Relaxed structures from a DFT study of Ta on Al's site in AlSb (F-43m)

They can include metastable forms and reference structures, such as a clean host or a free molecule. Learned potentials proposed many of the starting structures, and made any amorphous part.

A periodic cell (Al26Sb27Ta, charge +2), relaxed in r2SCAN+rVV10:
54
Lattice="9.2372 0 -9.2372 0 9.2372 -9.2372 9.2372 9.2372 0" pbc="T T T"
Sb 10.743 10.77 -16.98
Sb 13.847 13.85 -16.912
Sb 16.873 16.899 -16.865
Sb 13.856 10.821 -13.856
Sb 10.8 13.847 -13.868
Sb 13.855 16.917 -13.854
Sb 10.783 7.709 -13.839
Sb 7.706 10.78 -13.833
Sb 16.917 13.852 -13.843
Al 6.175 6.176 -12.297
Al 9.238 9.233 -12.303
Al 12.3 12.309 -12.297
Sb 10.779 4.644 -10.777
Sb 7.702 7.713 -10.765
Sb 13.841 7.708 -10.779
Sb 4.646 10.781 -10.77
Sb 10.766 10.773 -10.773
Sb 7.711 13.849 -10.766
Sb 13.865 13.851 -10.796
Sb 10.85 16.898 -10.833
Sb 16.954 10.795 -10.75
Ta 9.222 18.371 -9.252
Al 6.126 3.117 -9.179
Al 3.13 6.12 -9.18
Al 9.233 6.17 -9.241
Al 6.173 9.24 -9.228
Al 12.299 9.234 -9.242
Al 9.235 12.298 -9.234
Sb 7.698 4.643 -7.695
Sb 4.638 7.707 -7.689
Sb 10.765 7.704 -7.71
Sb 7.707 10.772 -7.692
Sb 13.829 10.778 -7.706
Sb 10.766 13.845 -7.706
Al 3.076 3.09 -6.158
Al 12.3 6.176 -6.175
Al 9.238 9.231 -6.169
Al 6.177 12.312 -6.171
Al 6.109 0.073 -6.109
Al 9.189 3.111 -6.132
Al 0.052 6.121 -6.106
Al 6.148 6.153 -6.14
Al 3.111 9.215 -6.128
Sb 4.617 4.606 -4.618
Sb 7.696 7.707 -4.631
Sb 10.768 10.779 -4.639
Al 3.128 0.074 -3.124
Al 0.053 3.115 -3.106
Al 6.163 3.096 -3.078
Al 9.196 6.12 -3.127
Al 3.095 6.155 -3.091
Al 6.128 9.214 -3.109
Al 3.111 3.116 -0.054
Al 6.113 6.122 -0.048

A periodic cell (Al26Sb27Ta, atomic moments summing to 1.2 μB), relaxed in r2SCAN+rVV10:
54
Lattice="9.2372 0 -9.2372 0 9.2372 -9.2372 9.2372 9.2372 0" pbc="T T T"
Sb 10.804 10.811 -16.911
Sb 13.847 13.848 -16.93
Sb 16.883 16.879 -16.886
Al 12.333 9.248 -15.382
Sb 10.782 7.708 -13.858
Sb 7.7 10.787 -13.853
Sb 13.856 10.797 -13.856
Sb 10.785 13.849 -13.866
Sb 13.855 16.941 -13.857
Sb 16.931 13.854 -13.845
Al 6.161 6.166 -12.312
Al 12.318 6.17 -12.317
Al 9.238 9.239 -12.32
Al 15.379 9.247 -12.329
Al 12.314 12.317 -12.311
Sb 10.781 4.633 -10.78
Sb 7.698 7.71 -10.775
Sb 13.856 7.707 -10.778
Sb 4.627 10.784 -10.777
Sb 10.777 10.773 -10.777
Sb 16.907 10.815 -10.803
Sb 7.704 13.847 -10.773
Sb 13.866 13.852 -10.779
Sb 10.83 16.877 -10.825
Al 6.149 3.091 -9.223
Al 3.102 6.134 -9.22
Al 9.235 6.161 -9.241
Al 6.157 9.24 -9.234
Al 12.313 9.234 -9.234
Al 9.239 12.305 -9.233
Ta 9.235 18.429 -9.241
Sb 7.695 4.633 -7.694
Sb 4.621 7.705 -7.691
Sb 10.768 7.7 -7.696
Sb 7.7 10.772 -7.689
Sb 13.846 10.783 -7.699
Sb 10.775 13.846 -7.694
Al 3.082 3.082 -6.151
Al 9.231 3.092 -6.153
Al 6.158 6.165 -6.153
Al 12.315 6.163 -6.162
Al 9.235 9.232 -6.15
Al 6.164 12.319 -6.16
Al 6.144 0.018 -6.145
Al 0.011 6.137 -6.135
Sb 4.619 4.629 -4.614
Sb 7.693 7.702 -4.609
Sb 10.772 10.784 -4.624
Al 3.092 0.018 -3.093
Al 0.01 3.093 -3.086
Al 6.16 3.084 -3.08
Al 9.232 6.131 -3.101
Al 3.088 3.091 -0.012
Al 6.135 6.133 -0.011

A periodic cell (Al26Sb27Ta, charge -2, atomic moments summing to 1.3 μB), relaxed in r2SCAN+rVV10:
54
Lattice="9.2372 0 -9.2372 0 9.2372 -9.2372 9.2372 9.2372 0" pbc="T T T"
Sb 17.041 16.934 -17.051
Sb 13.867 13.885 -16.925
Sb 10.913 10.906 -16.786
Al 15.457 18.377 -15.46
Al 15.379 12.315 -15.386
Al 12.335 15.402 -15.376
Al 9.236 12.345 -15.348
Sb 10.764 7.679 -13.865
Sb 7.682 10.76 -13.884
Sb 13.851 10.758 -13.859
Sb 16.922 13.877 -13.866
Sb 13.855 16.987 -13.856
Sb 10.788 13.885 -13.843
Al 12.311 6.161 -12.306
Al 9.233 9.236 -12.332
Al 6.135 12.27 -12.334
Al 12.325 12.316 -12.331
Al 18.453 12.324 -12.342
Al 9.252 15.382 -12.286
Al 15.374 15.403 -12.336
Al 12.245 18.377 -12.259
Sb 10.774 4.607 -10.779
Sb 7.691 7.697 -10.782
Sb 13.874 7.687 -10.768
Sb 4.583 10.759 -10.791
Sb 10.784 10.772 -10.785
Sb 16.87 10.814 -10.85
Sb 7.674 13.825 -10.801
Sb 13.846 13.876 -10.786
Sb 10.653 16.933 -10.677
Al 15.373 12.321 -9.261
Al 12.273 15.386 -9.265
Ta 9.294 0.222 -9.181
Al 9.24 6.154 -9.235
Al 6.14 9.236 -9.242
Al 12.336 9.237 -9.234
Al 3.12 12.34 -9.231
Al 9.234 12.315 -9.24
Al 6.194 15.384 -9.219
Sb 7.693 4.608 -7.702
Sb 4.603 7.68 -7.714
Sb 10.783 7.703 -7.691
Sb 7.686 10.773 -7.692
Sb 13.888 10.766 -7.688
Sb 10.791 13.829 -7.681
Al 6.163 6.161 -6.168
Al 9.213 15.386 -6.194
Al 3.091 9.208 -6.143
Al 9.237 9.238 -6.141
Al 12.33 12.276 -6.147
Sb 4.614 4.623 -4.623
Sb 7.704 7.684 -4.605
Sb 10.784 10.768 -4.592
Al 6.15 9.232 -3.091

A periodic cell (Al26Sb27Ta, charge -2, atomic moments summing to 1.9 μB), relaxed in r2SCAN+rVV10:
54
Lattice="9.2372 0 -9.2372 0 9.2372 -9.2372 9.2372 9.2372 0" pbc="T T T"
Ta 9.288 9.318 -18.433
Sb 16.954 16.906 -16.956
Sb 13.863 13.868 -16.934
Sb 10.872 10.859 -16.835
Al 12.325 9.242 -15.38
Al 9.259 12.34 -15.389
Al 15.383 12.321 -15.38
Al 12.325 15.379 -15.388
Al 18.451 15.385 -15.402
Al 15.419 18.442 -15.421
Sb 10.774 7.69 -13.874
Sb 7.702 10.781 -13.875
Sb 13.869 10.774 -13.853
Sb 13.854 16.955 -13.859
Sb 10.787 13.862 -13.847
Sb 16.925 13.864 -13.844
Al 12.309 6.158 -12.318
Al 9.243 9.233 -12.329
Al 15.397 9.247 -12.318
Al 6.16 12.293 -12.312
Al 12.339 12.315 -12.329
Al 18.44 12.318 -12.31
Al 9.25 15.383 -12.311
Al 15.384 15.387 -12.322
Al 12.29 18.445 -12.297
Sb 10.77 4.621 -10.783
Sb 7.689 7.707 -10.78
Sb 13.87 7.689 -10.782
Sb 4.596 10.782 -10.773
Sb 10.786 10.782 -10.785
Sb 16.899 10.785 -10.821
Sb 7.69 13.857 -10.785
Sb 13.861 13.866 -10.778
Sb 10.752 16.902 -10.773
Al 15.402 12.313 -9.275
Al 12.295 15.384 -9.257
Al 12.317 3.103 -9.216
Al 9.233 6.158 -9.235
Al 6.138 9.234 -9.23
Al 12.331 9.233 -9.243
Al 9.236 12.315 -9.238
Al 6.172 15.39 -9.223
Sb 7.686 4.615 -7.7
Sb 4.593 7.69 -7.7
Sb 10.781 7.702 -7.69
Sb 7.686 10.781 -7.691
Sb 13.873 10.782 -7.702
Sb 10.772 13.863 -7.69
Al 6.15 6.158 -6.167
Al 12.307 12.3 -6.167
Al 9.228 9.233 -6.144
Sb 4.615 4.605 -4.621
Sb 7.691 7.685 -4.607
Sb 10.77 10.784 -4.604

A periodic cell (Al26Sb27Ta, charge -1, atomic moments summing to 1.6 μB), relaxed in r2SCAN+rVV10:
54
Lattice="9.2372 0 -9.2372 0 9.2372 -9.2372 9.2372 9.2372 0" pbc="T T T"
Al 12.331 12.323 -18.464
Al 15.398 15.395 -18.464
Sb 16.938 16.919 -16.952
Sb 13.853 13.862 -16.938
Sb 10.88 10.833 -16.825
Al 9.244 12.323 -15.376
Al 15.383 12.322 -15.39
Al 12.319 15.389 -15.397
Al 18.453 15.394 -15.397
Al 15.405 18.449 -15.408
Sb 10.769 7.685 -13.854
Sb 7.691 10.771 -13.862
Sb 13.846 10.781 -13.865
Sb 10.781 13.861 -13.863
Sb 13.855 16.942 -13.857
Sb 16.933 13.854 -13.85
Al 12.31 6.158 -12.303
Al 9.241 9.239 -12.317
Al 6.157 12.305 -12.314
Al 12.321 12.322 -12.328
Al 18.454 12.309 -12.321
Al 9.249 15.39 -12.322
Al 15.388 15.387 -12.317
Al 12.303 18.449 -12.308
Sb 10.771 4.604 -10.777
Sb 7.691 7.7 -10.778
Sb 13.868 7.696 -10.778
Sb 4.608 10.772 -10.78
Sb 10.779 10.79 -10.776
Sb 16.874 10.772 -10.842
Sb 7.689 13.864 -10.787
Sb 13.856 13.854 -10.77
Sb 10.754 16.918 -10.781
Al 15.394 12.308 -9.257
Al 12.306 15.398 -9.256
Ta 9.273 0.095 -9.204
Al 9.238 6.155 -9.236
Al 6.152 9.241 -9.231
Al 12.327 9.239 -9.243
Al 9.236 12.334 -9.238
Sb 7.698 4.604 -7.702
Sb 4.615 7.686 -7.704
Sb 10.78 7.705 -7.696
Sb 7.697 10.79 -7.694
Sb 13.865 10.777 -7.695
Sb 10.784 13.864 -7.688
Al 3.084 3.075 -6.154
Al 6.168 6.157 -6.165
Al 3.1 9.213 -6.133
Al 9.232 9.239 -6.15
Sb 4.623 4.626 -4.612
Sb 7.698 7.694 -4.61
Sb 10.78 10.778 -4.611
Al 6.133 9.237 -3.109

A periodic cell (Al26Sb27Ta, charge +1, atomic moments summing to 0.7 μB), relaxed in r2SCAN+rVV10:
54
Lattice="9.2372 0 -9.2372 0 9.2372 -9.2372 9.2372 9.2372 0" pbc="T T T"
Sb 10.768 10.806 -16.962
Sb 13.834 13.84 -16.923
Sb 16.845 16.871 -16.897
Sb 10.775 7.712 -13.855
Sb 13.853 10.803 -13.855
Sb 10.796 13.851 -13.858
Sb 16.918 13.852 -13.852
Sb 13.861 16.925 -13.862
Sb 7.71 10.779 -13.842
Al 6.17 6.17 -12.303
Al 9.242 9.237 -12.303
Al 12.312 12.313 -12.3
Sb 10.778 4.636 -10.783
Sb 7.704 7.707 -10.765
Sb 13.846 7.707 -10.784
Sb 4.637 10.784 -10.777
Sb 10.778 10.777 -10.766
Sb 16.935 10.821 -10.761
Sb 7.702 13.85 -10.772
Sb 13.875 13.845 -10.785
Sb 10.872 16.879 -10.812
Al 6.143 3.105 -9.197
Al 3.135 6.116 -9.198
Al 9.238 6.16 -9.237
Al 6.162 9.238 -9.234
Al 12.312 9.234 -9.236
Al 9.237 12.309 -9.236
Ta 9.226 18.383 -9.245
Sb 7.7 4.637 -7.687
Sb 4.633 7.707 -7.684
Sb 10.767 7.707 -7.705
Sb 7.696 10.782 -7.701
Sb 13.839 10.783 -7.698
Sb 10.773 13.848 -7.7
Al 12.304 6.169 -6.171
Al 9.231 9.238 -6.167
Al 6.162 12.314 -6.168
Al 6.131 0.05 -6.129
Al 3.078 3.087 -6.15
Al 9.214 3.101 -6.138
Al 0.026 6.134 -6.13
Al 6.157 6.162 -6.142
Al 3.091 9.235 -6.146
Sb 4.616 4.624 -4.613
Sb 7.7 7.71 -4.616
Sb 10.768 10.777 -4.631
Al 3.115 0.047 -3.113
Al 0.03 3.104 -3.101
Al 6.163 3.088 -3.085
Al 9.218 6.135 -3.103
Al 3.08 6.166 -3.088
Al 6.144 9.235 -3.091
Al 3.093 3.099 -0.035
Al 6.1 6.111 -0.032

A periodic cell (Al26Sb27Ta, charge -1, atomic moments summing to 1.7 μB), relaxed in r2SCAN+rVV10:
54
Lattice="9.2372 0 -9.2372 0 9.2372 -9.2372 9.2372 9.2372 0" pbc="T T T"
Al 12.208 12.208 -18.412
Al 15.388 15.386 -18.272
Sb 10.526 10.554 -17.194
Sb 17.026 17.039 -16.994
Sb 13.793 13.777 -16.93
Al 12.207 9.341 -15.512
Al 9.305 12.208 -15.512
Al 9.221 6.198 -15.404
Al 6.192 9.228 -15.407
Al 15.407 12.326 -15.368
Al 12.335 15.389 -15.38
Sb 10.806 7.733 -13.864
Sb 7.717 10.808 -13.854
Sb 13.823 10.76 -13.896
Sb 10.785 13.778 -13.924
Sb 16.965 13.856 -13.83
Sb 13.87 16.946 -13.843
Al 6.176 6.16 -12.303
Al 12.361 6.217 -12.292
Al 3.071 9.23 -12.283
Al 9.252 9.251 -12.316
Al 15.468 9.485 -12.251
Al 12.348 12.325 -12.313
Al 6.189 12.361 -12.294
Al 9.449 15.39 -12.326
Al 9.238 3.059 -12.248
Sb 10.825 4.643 -10.761
Sb 7.718 7.711 -10.762
Sb 4.63 10.81 -10.762
Sb 10.798 10.789 -10.759
Sb 13.884 13.855 -10.754
Sb 13.954 7.747 -10.732
Sb 7.741 13.935 -10.739
Sb 10.72 17.047 -10.682
Sb 17.172 10.699 -10.542
Al 3.074 6.198 -9.258
Al 6.226 3.058 -9.242
Al 9.257 6.159 -9.223
Al 6.166 9.252 -9.227
Al 12.365 9.271 -9.194
Al 9.282 12.351 -9.198
Sb 7.716 4.642 -7.657
Sb 4.617 7.732 -7.675
Sb 10.799 7.714 -7.681
Sb 7.722 10.79 -7.68
Sb 13.891 10.821 -7.663
Sb 10.81 13.901 -7.669
Al 3.11 3.121 -6.131
Al 6.189 6.217 -6.12
Al 9.288 9.273 -6.114
Sb 4.652 4.667 -4.592
Sb 10.816 10.822 -4.584
Sb 7.75 7.747 -4.527
Ta 7.809 7.787 -1.432

A periodic cell (Al26Sb27Ta, atomic moments summing to 1.2 μB), relaxed in r2SCAN+rVV10:
54
Lattice="9.2372 0 -9.2372 0 9.2372 -9.2372 9.2372 9.2372 0" pbc="T T T"
Al 12.229 12.239 -18.412
Al 15.364 15.363 -18.335
Sb 10.555 10.602 -17.167
Sb 17.033 17.032 -17.007
Sb 13.808 13.795 -16.903
Al 12.216 9.34 -15.504
Al 9.306 12.237 -15.494
Al 9.233 6.174 -15.401
Al 6.19 9.247 -15.401
Al 15.419 12.325 -15.36
Al 12.339 15.411 -15.373
Sb 10.794 7.74 -13.876
Sb 7.729 10.813 -13.855
Sb 13.829 10.769 -13.889
Sb 10.804 13.795 -13.909
Sb 16.965 13.853 -13.82
Sb 13.879 16.951 -13.834
Al 9.257 3.06 -12.251
Al 6.183 6.165 -12.297
Al 12.34 6.201 -12.32
Al 3.078 9.249 -12.283
Al 9.247 9.249 -12.316
Al 15.46 9.448 -12.257
Al 12.354 12.327 -12.303
Al 9.393 15.373 -12.341
Sb 10.823 4.649 -10.756
Sb 7.718 7.716 -10.761
Sb 4.63 10.816 -10.752
Sb 10.798 10.787 -10.77
Sb 13.894 13.854 -10.755
Sb 13.928 7.738 -10.746
Sb 7.739 13.908 -10.742
Sb 10.712 17.037 -10.677
Sb 17.189 10.695 -10.525
Al 6.223 3.061 -9.225
Al 3.079 6.176 -9.248
Al 9.254 6.165 -9.226
Al 6.166 9.25 -9.231
Al 12.349 9.274 -9.197
Al 9.287 12.328 -9.194
Sb 7.722 4.647 -7.659
Sb 4.608 7.739 -7.685
Sb 10.797 7.71 -7.682
Sb 7.713 10.787 -7.681
Sb 13.886 10.81 -7.672
Sb 10.807 13.884 -7.674
Al 3.104 3.105 -6.139
Al 6.164 6.202 -6.139
Al 9.286 9.276 -6.127
Sb 4.639 4.656 -4.605
Sb 10.81 10.812 -4.59
Sb 7.737 7.739 -4.548
Al 6.172 3.112 -3.075
Ta 7.873 7.839 -1.358

A periodic cell (Al26Sb27Ta, charge -2, atomic moments summing to 1.1 μB), relaxed in r2SCAN+rVV10:
54
Lattice="9.2372 0 -9.2372 0 9.2372 -9.2372 9.2372 9.2372 0" pbc="T T T"
Al 12.213 12.214 -18.415
Al 15.355 15.427 -18.298
Sb 10.545 10.555 -17.177
Sb 17.037 17.05 -17.029
Sb 13.819 13.767 -16.931
Al 12.237 9.359 -15.482
Al 9.304 12.213 -15.509
Al 9.205 6.214 -15.42
Al 15.413 12.304 -15.354
Al 12.344 15.368 -15.38
Al 15.426 18.449 -15.434
Sb 10.8 7.733 -13.869
Sb 7.701 10.807 -13.862
Sb 10.796 13.764 -13.907
Sb 13.89 10.719 -13.835
Sb 16.967 13.86 -13.835
Sb 13.864 16.953 -13.849
Al 9.435 15.415 -12.356
Al 6.169 6.161 -12.309
Al 12.347 6.224 -12.281
Al 9.248 9.258 -12.322
Al 12.368 12.3 -12.31
Al 6.196 12.377 -12.284
Al 12.282 18.449 -12.282
Al 9.212 3.04 -12.243
Al 15.53 9.417 -12.178
Sb 10.81 4.633 -10.774
Sb 7.715 7.712 -10.763
Sb 4.621 10.807 -10.776
Sb 10.793 10.791 -10.752
Sb 13.879 13.86 -10.75
Sb 13.895 7.755 -10.71
Sb 7.744 13.967 -10.746
Sb 10.679 17.053 -10.673
Sb 17.24 10.699 -10.476
Al 6.231 3.037 -9.268
Al 12.295 15.452 -9.274
Al 9.257 6.152 -9.22
Al 6.162 9.26 -9.227
Al 12.353 9.267 -9.182
Al 9.27 12.372 -9.214
Sb 7.702 4.631 -7.668
Sb 4.613 7.733 -7.679
Sb 10.805 7.703 -7.673
Sb 7.737 10.791 -7.685
Sb 13.883 10.832 -7.665
Sb 10.806 13.91 -7.672
Al 3.112 3.136 -6.127
Al 6.2 6.226 -6.127
Al 9.3 9.264 -6.119
Sb 4.654 4.686 -4.586
Sb 7.779 7.746 -4.571
Sb 10.814 10.832 -4.59
Ta 7.774 7.776 -1.464

A periodic cell (Al26Sb27Ta, charge -2, atomic moments summing to 2 μB), relaxed in r2SCAN+rVV10:
54
Lattice="9.2372 0 -9.2372 0 9.2372 -9.2372 9.2372 9.2372 0" pbc="T T T"
Al 12.2 12.211 -18.388
Al 15.411 15.332 -18.302
Sb 10.522 10.534 -17.199
Sb 17.001 17.024 -17
Sb 13.775 13.79 -16.911
Al 12.211 9.333 -15.509
Al 9.334 12.212 -15.519
Al 6.201 9.235 -15.414
Al 15.39 12.332 -15.36
Al 12.336 15.394 -15.381
Al 18.449 15.437 -15.422
Sb 10.81 7.716 -13.87
Sb 7.734 10.819 -13.867
Sb 13.83 10.753 -13.886
Sb 10.81 13.791 -13.941
Sb 16.96 13.867 -13.836
Sb 13.869 16.966 -13.846
Al 6.174 6.174 -12.305
Al 12.377 6.218 -12.285
Al 3.063 9.233 -12.275
Al 9.264 9.257 -12.325
Al 6.209 12.333 -12.273
Al 12.357 12.331 -12.328
Al 9.411 15.335 -12.311
Al 9.226 3.085 -12.239
Al 15.481 9.49 -12.24
Sb 10.832 4.654 -10.756
Sb 7.72 7.728 -10.762
Sb 10.822 10.791 -10.772
Sb 13.879 13.869 -10.756
Sb 13.969 7.735 -10.72
Sb 4.615 10.816 -10.748
Sb 7.741 13.922 -10.741
Sb 10.712 17.024 -10.712
Sb 17.184 10.729 -10.527
Al 12.293 15.436 -9.266
Al 6.236 3.086 -9.25
Al 9.261 6.17 -9.218
Al 6.158 9.257 -9.217
Al 12.376 9.268 -9.206
Al 9.252 12.311 -9.228
Sb 4.612 7.716 -7.672
Sb 10.803 7.735 -7.678
Sb 7.708 10.793 -7.658
Sb 13.897 10.832 -7.672
Sb 10.786 13.882 -7.692
Sb 7.724 4.653 -7.646
Al 3.102 3.126 -6.137
Al 6.195 6.216 -6.102
Al 9.276 9.27 -6.104
Sb 4.661 4.649 -4.58
Sb 10.806 10.832 -4.579
Sb 7.759 7.736 -4.514
Ta 7.801 7.809 -1.438

A periodic cell (Al26Sb27Ta, charge +1, atomic moments summing to 0.6 μB), relaxed in r2SCAN+rVV10:
54
Lattice="9.2372 0 -9.2372 0 9.2372 -9.2372 9.2372 9.2372 0" pbc="T T T"
Al 12.226 12.248 -18.425
Al 15.294 15.379 -18.334
Sb 10.572 10.609 -17.145
Sb 17.03 17.022 -17.014
Sb 13.808 13.771 -16.869
Al 12.233 9.347 -15.484
Al 9.292 12.248 -15.493
Al 9.255 6.176 -15.38
Al 12.345 15.439 -15.376
Al 15.444 12.318 -15.334
Sb 10.796 7.759 -13.868
Sb 7.727 10.815 -13.858
Sb 13.857 10.755 -13.865
Sb 10.853 13.768 -13.917
Sb 16.971 13.861 -13.804
Sb 13.887 16.95 -13.828
Al 9.393 15.37 -12.421
Al 6.194 6.173 -12.286
Al 12.323 6.193 -12.33
Al 9.244 9.258 -12.313
Al 12.385 12.315 -12.277
Al 9.26 3.05 -12.243
Al 15.487 9.431 -12.225
Sb 10.816 4.653 -10.754
Sb 7.722 7.729 -10.758
Sb 13.906 7.736 -10.753
Sb 4.625 10.815 -10.75
Sb 10.788 10.801 -10.772
Sb 7.708 13.938 -10.775
Sb 13.911 13.859 -10.748
Sb 10.705 17.015 -10.688
Sb 17.215 10.659 -10.498
Al 6.232 3.049 -9.218
Al 3.1 6.173 -9.223
Al 9.249 6.171 -9.229
Al 6.168 9.257 -9.233
Al 12.331 9.283 -9.196
Al 9.274 12.35 -9.206
Sb 7.724 4.652 -7.664
Sb 10.792 7.711 -7.685
Sb 4.612 7.757 -7.682
Sb 7.71 10.799 -7.69
Sb 13.876 10.812 -7.68
Sb 10.798 13.89 -7.68
Al 6.175 0.024 -6.167
Al 6.149 6.192 -6.153
Al 3.09 3.104 -6.149
Al 9.283 9.282 -6.142
Sb 4.617 4.66 -4.623
Sb 7.731 7.73 -4.566
Sb 10.799 10.812 -4.597
Al 3.077 0.024 -3.062
Al 6.14 3.109 -3.103
Ta 7.907 7.758 -1.337

A periodic cell (Al63Sb64Ta, charge +2), relaxed in r2SCAN+rVV10:
128
Lattice="-12.3163 0 12.3163 0 12.3163 12.3163 -12.3163 12.3163 0" pbc="T T T"
Al -3.116 3.118 0.046
Al -6.151 6.16 0.017
Al -9.193 9.197 0.045
Al -3.125 0.056 3.125
Al -6.168 3.099 3.09
Al -0.045 3.118 3.114
Al -9.226 6.159 3.091
Al -3.088 6.175 3.09
Al -12.275 9.199 3.123
Al -6.147 9.235 3.092
Al -9.204 12.282 3.112
Sb -4.619 4.631 4.62
Sb -7.694 7.708 4.622
Sb -10.777 10.784 4.638
Sb -13.851 13.859 4.642
Al -9.227 3.1 6.15
Al -3.087 9.236 6.149
Al -6.158 0.025 6.158
Al -3.087 3.1 6.167
Al -12.301 6.161 6.165
Al -6.155 6.169 6.16
Al -0.014 6.159 6.152
Al -15.39 9.247 6.172
Al -9.225 9.236 6.168
Al -12.313 12.319 6.183
Al -6.159 12.309 6.157
Al -9.239 15.398 6.169
Sb -7.694 4.631 7.697
Sb -10.778 7.711 7.702
Sb -4.616 7.709 7.698
Sb -13.854 10.784 7.708
Sb -7.7 10.788 7.702
Sb -16.927 13.861 7.702
Sb -10.773 13.865 7.705
Sb -13.851 16.94 7.702
Al -9.191 0.055 9.191
Al -12.273 3.118 9.202
Al -6.146 3.099 9.226
Al -15.393 6.175 9.241
Al -9.226 6.176 9.226
Al -3.087 6.157 9.227
Al -18.461 9.248 9.245
Al -12.312 9.247 9.245
Al -6.167 9.235 9.226
Al -0.042 9.198 9.193
Al -15.388 12.326 9.244
Al -9.24 12.32 9.241
Al -3.113 12.284 9.203
Al -12.318 15.397 9.24
Al -6.17 15.398 9.239
Al -9.239 18.468 9.241
Sb -10.778 4.643 10.776
Sb -13.855 7.709 10.777
Sb -7.7 7.71 10.779
Sb -16.924 10.784 10.778
Sb -10.777 10.788 10.779
Sb -4.637 10.785 10.776
Sb -19.988 13.859 10.779
Sb -13.851 13.865 10.78
Sb -7.705 13.865 10.775
Sb -16.928 16.939 10.779
Sb -10.772 16.93 10.774
Sb -13.85 19.996 10.78
Al -9.199 3.12 12.267
Al -12.315 6.183 12.316
Al -6.162 6.159 12.299
Al -15.387 9.247 12.32
Al -9.243 9.246 12.313
Al -3.122 9.198 12.27
Al -18.449 12.319 12.32
Al -12.315 12.324 12.317
Al -6.183 12.319 12.314
Al -15.391 15.396 12.314
Al -9.239 15.397 12.32
Al -12.315 18.45 12.317
Ta -12.313 24.583 12.319
Sb -23.103 13.863 13.84
Sb -13.854 4.643 13.854
Sb -16.93 7.71 13.855
Sb -10.775 7.709 13.855
Sb -19.994 10.784 13.857
Sb -13.852 10.788 13.855
Sb -7.707 10.783 13.856
Sb -16.926 13.864 13.858
Sb -10.779 13.865 13.854
Sb -4.644 13.86 13.854
Sb -20.013 16.94 13.867
Sb -13.857 16.93 13.86
Sb -7.702 16.941 13.854
Sb -16.944 20.009 13.867
Sb -10.78 19.997 13.854
Sb -13.894 23.074 13.889
Al -9.239 6.174 15.392
Al -12.318 9.246 15.389
Al -6.17 9.246 15.389
Al -15.39 12.32 15.392
Al -9.243 12.326 15.389
Al -18.462 15.398 15.392
Al -12.312 15.398 15.394
Al -15.391 18.467 15.393
Sb -13.852 7.71 16.931
Sb -16.929 10.788 16.933
Sb -10.776 10.782 16.925
Sb -20.013 13.875 16.935
Sb -13.857 13.865 16.927
Sb -7.704 13.862 16.931
Sb -23.08 16.94 16.934
Sb -16.939 16.946 16.938
Sb -10.779 16.942 16.932
Sb -20.012 20.021 16.934
Sb -13.868 20.01 16.946
Sb -16.944 23.086 16.944
Al -12.318 12.319 18.449
Al -9.241 9.245 18.46
Al -15.393 15.399 18.462
Al -18.473 18.485 18.475
Sb -13.854 10.785 19.996
Sb -16.937 13.875 20.012
Sb -10.781 13.86 19.99
Sb -20.011 16.946 20.01
Sb -13.869 16.94 20.014
Sb -23.08 20.009 20.004
Sb -16.936 20.023 20.015
Sb -20.005 23.086 20.005
Sb -13.841 13.856 23.112
Sb -16.935 16.94 23.081
Sb -20.002 20.009 23.082
Sb -23.056 23.073 23.058
